Relaxed structures: PbFCl

Biaxial strain was applied to PbFCl in the (001) plane. Positive strain is tensile. The atoms and the rest of the lattice relaxed, so that the only stress is the imposed one.

PbFCl (P4/nmm), -3% biaxial strain in the (001) plane, relaxed in PBE (VASP):
{"group": "P4/nmm", "origin": 2, "cell": {"a": 4.019, "c": 7.744}, "sites": [["Cl", "2c", 0.25, 0.25, 0.3501], ["F", "2a", 0.25, 0.75, 0], ["Pb", "2c", 0.25, 0.25, 0.798]]}

PbFCl (P4/nmm), -1.5% biaxial strain in the (001) plane, relaxed in PBE (VASP):
{"group": "P4/nmm", "origin": 2, "cell": {"a": 4.081, "c": 7.539}, "sites": [["Cl", "2c", 0.25, 0.25, 0.3514], ["F", "2a", 0.25, 0.75, 0], ["Pb", "2c", 0.25, 0.25, 0.7958]]}

PbFCl (P4/nmm), +1.5% biaxial strain in the (001) plane, relaxed in PBE (VASP):
{"group": "P4/nmm", "origin": 2, "cell": {"a": 4.205, "c": 7.218}, "sites": [["Cl", "2c", 0.25, 0.25, 0.3519], ["F", "2a", 0.25, 0.75, 0], ["Pb", "2c", 0.25, 0.25, 0.7942]]}

PbFCl (P4/nmm), +3% biaxial strain in the (001) plane, relaxed in PBE (VASP):
{"group": "P4/nmm", "origin": 2, "cell": {"a": 4.268, "c": 7.077}, "sites": [["Cl", "2c", 0.25, 0.25, 0.3518], ["F", "2a", 0.25, 0.75, 0], ["Pb", "2c", 0.25, 0.25, 0.7944]]}

PbFCl (P4/nmm), +3% biaxial strain in the (001) plane, other dimensions held, relaxed in PBE (VASP):
{"group": "P4/nmm", "origin": 2, "cell": {"a": 4.268, "c": 7.368}, "sites": [["Cl", "2c", 0.25, 0.25, 0.3479], ["F", "2a", 0.25, 0.75, 0], ["Pb", "2c", 0.25, 0.25, 0.7984]]}
